Relaxed structures: Li4CaMgSi2

Films of Li4CaMgSi2 with (11-20) faces were cut to different thicknesses. Each has the bulk's composition, and bare surfaces. Indices refer to the conventional cell of the ordered crystal (R3m). The in-plane lattice was held at the bulk's, and all atoms relaxed.

The (11-20) surface of Li4CaMgSi2 (R3m), 4.5 Å film, relaxed in PBEsol (VASP):
16
Lattice="8.7502 -0.0018 0 -2.3058 7.4331 0 0 0 15.2463" pbc="T T F"
Li 4.885 2.734 6.31
Ca 1.815 4.811 6.309
Li -1.187 6.174 6.312
Mg 7.282 1.032 6.618
Li 1.261 1.731 6.614
Li 4.649 5.745 6.641
Si -0.921 3.634 6.824
Si 4.772 0.15 6.899
Si 3.619 3.866 8.347
Si -2.074 7.35 8.422
Li 5.802 2.028 8.606
Mg 6.129 4.749 8.628
Li 0.108 5.447 8.632
Ca 2.968 1.095 8.937
Li -0.034 2.457 8.934
Li 3.732 6.45 8.936

The (11-20) surface of Li4CaMgSi2 (R3m), 6.7 Å film, relaxed in PBEsol (VASP):
24
Lattice="8.7502 -0.0018 0 -2.3058 7.4331 0 0 0 17.4925" pbc="T T F"
Mg 6.769 1.441 5.75
Ca 2.138 4.742 6.033
Si 4.572 0.273 6.502
Si -0.67 3.618 6.524
Li 0.765 1.472 6.592
Li -0.503 6.244 6.793
Li 5.002 3.03 6.941
Li 4.74 6.326 7.3
Li 5.97 0.973 8.746
Ca 2.951 1.431 8.746
Li -0.664 2.16 8.746
Li 0.862 3.976 8.746
Si 3.67 4.314 8.746
Mg 6.678 4.609 8.746
Li 2.247 6.373 8.746
Si -1.977 7.332 8.746
Li 4.74 6.326 10.192
Li 5.002 3.03 10.552
Li -0.503 6.244 10.7
Li 0.765 1.472 10.901
Si 4.572 0.273 10.99
Si -0.67 3.618 10.969
Ca 2.138 4.742 11.46
Mg 6.769 1.441 11.743

The (11-20) surface of Li4CaMgSi2 (R3m), 9.0 Å film, relaxed in PBEsol (VASP):
32
Lattice="8.7502 -0.0018 0 -2.3058 7.4331 0 0 0 19.7388" pbc="T T F"
Ca 1.879 4.869 6.25
Li -1.154 6.285 6.415
Mg 7.291 1.178 6.47
Li 4.939 2.794 6.487
Si 4.907 0.152 6.606
Si -0.867 3.748 6.682
Li 1.182 1.949 6.819
Li 4.731 5.842 6.833
Si 3.583 3.83 8.534
Si -2.214 7.403 8.578
Mg 6.234 4.525 8.732
Li 0.049 5.238 8.701
Ca 3.125 0.855 8.751
Li 5.873 1.712 8.772
Li -0.191 2.588 8.926
Li 3.437 6.486 8.886
Li -1.344 6.305 10.812
Li 4.59 2.769 10.853
Mg 7.387 0.809 11.007
Li 1.202 1.521 11.038
Ca 1.972 4.571 10.988
Li 4.72 5.428 10.967
Si 4.736 0.113 11.204
Si -1.061 3.687 11.16
Li 5.883 2.125 12.906
Li 0.03 5.666 12.919
Si 0.286 0.031 13.057
Si 3.754 3.868 13.133
Li -0.001 2.568 13.324
Mg 6.138 4.894 13.269
Li 3.786 6.51 13.252
Ca 3.032 1.153 13.489

The (11-20) surface of Li4CaMgSi2 (R3m), 11.2 Å film, relaxed in PBEsol (VASP):
40
Lattice="8.7502 -0.0018 0 -2.3058 7.4331 0 0 0 21.9851" pbc="T T F"
Ca 1.842 5.011 6.252
Si 5.19 0.176 6.495
Mg 7.496 1.305 6.517
Li 4.983 2.764 6.452
Li -1.157 6.422 6.463
Li 4.841 5.849 6.589
Si -0.875 3.912 6.707
Li 1.289 2.331 7.24
Si 3.469 3.712 8.537
Ca 3.26 0.698 8.564
Si 0.191 0.024 8.702
Mg 6.069 4.511 8.677
Li 5.874 1.696 8.819
Li 3.579 6.415 8.789
Li -0.224 5.306 8.852
Li -0.319 2.65 9.015
Mg 7.385 0.822 10.993
Li 1.478 1.281 10.993
Li 4.591 2.642 10.993
Si 7.317 3.697 10.993
Ca 1.843 4.518 10.993
Li 4.625 5.308 10.993
Li -1.527 6.231 10.993
Si 2.493 7.415 10.993
Li -0.319 2.65 12.97
Li -0.224 5.306 13.133
Li 5.874 1.696 13.166
Li 3.579 6.415 13.196
Si 0.191 0.024 13.284
Mg 6.069 4.511 13.308
Ca 3.26 0.698 13.421
Si 3.469 3.712 13.448
Li 1.289 2.331 14.745
Si -0.875 3.912 15.278
Li 4.841 5.849 15.396
Si 5.19 0.176 15.49
Mg 7.496 1.305 15.468
Li 4.983 2.764 15.533
Li -1.157 6.422 15.522
Ca 1.842 5.011 15.733
